Relaxed structures: In2PAs

In In2PAs, one In atom in 14 (next to 1 As and 3 P) was replaced by Zn, Ge or Sn. All runs used one cell of 28 atoms, in which the atoms and the lattice relaxed.

Zn substituting for In (next to 1 As and 3 P) in In2PAs (R3m), 1 in 14, relaxed in PBE (Quantum ESPRESSO):
{"group": "R3", "cell": {"a": 11.262, "c": 20.985}, "sites": [["As", "3a", 0, 0, 0.4017], ["As", "9b", 0.0474, 0.8092, 0.0766], ["As", "9b", 0.1418, 0.4274, 0.4105], ["In", "3a", 0, 0, 0.789], ["In", "9b", 0.0458, 0.8138, 0.4547], ["In", "9b", 0.0524, 0.8099, 0.9488], ["In", "9b", 0.1399, 0.4241, 0.2828], ["In", "9b", 0.1434, 0.4296, 0.7913], ["P", "3a", 0, 0, 0.9115], ["P", "9b", 0.0483, 0.8104, 0.5776], ["P", "9b", 0.1528, 0.4415, 0.9134], ["Zn", "3a", 0, 0, 0.2808]]}

Ge substituting for In (next to 1 As and 3 P) in In2PAs (R3m), 1 in 14, relaxed in PBE (Quantum ESPRESSO):
{"group": "R3", "cell": {"a": 11.345, "c": 21.02}, "sites": [["As", "3a", 0, 0, 0.7387], ["As", "9b", 0.0449, 0.2376, 0.3981], ["As", "9b", 0.142, 0.7141, 0.733], ["Ge", "3a", 0, 0, 0.8599], ["In", "3a", 0, 0, 0.3538], ["In", "9b", 0.0465, 0.2343, 0.0204], ["In", "9b", 0.0516, 0.2403, 0.5254], ["In", "9b", 0.1405, 0.7141, 0.8602], ["In", "9b", 0.1439, 0.7154, 0.3559], ["P", "3a", 0, 0, 0.2312], ["P", "9b", 0.0449, 0.2258, 0.8965], ["P", "9b", 0.1465, 0.7172, 0.2327]]}

Sn substituting for In (next to 1 As and 3 P) in In2PAs (R3m), 1 in 14, relaxed in PBE (Quantum ESPRESSO):
{"group": "R3", "cell": {"a": 11.379, "c": 21.229}, "sites": [["As", "3a", 0, 0, 0.697], ["As", "9b", 0.0478, 0.8091, 0.3624], ["As", "9b", 0.1423, 0.4292, 0.6961], ["In", "3a", 0, 0, 0.0744], ["In", "9b", 0.0453, 0.8083, 0.2362], ["In", "9b", 0.0491, 0.8083, 0.7409], ["In", "9b", 0.144, 0.4299, 0.0733], ["In", "9b", 0.1452, 0.4292, 0.5698], ["P", "3a", 0, 0, 0.1963], ["P", "9b", 0.0494, 0.8113, 0.8627], ["P", "9b", 0.1432, 0.4287, 0.1959], ["Sn", "3a", 0, 0, 0.5699]]}
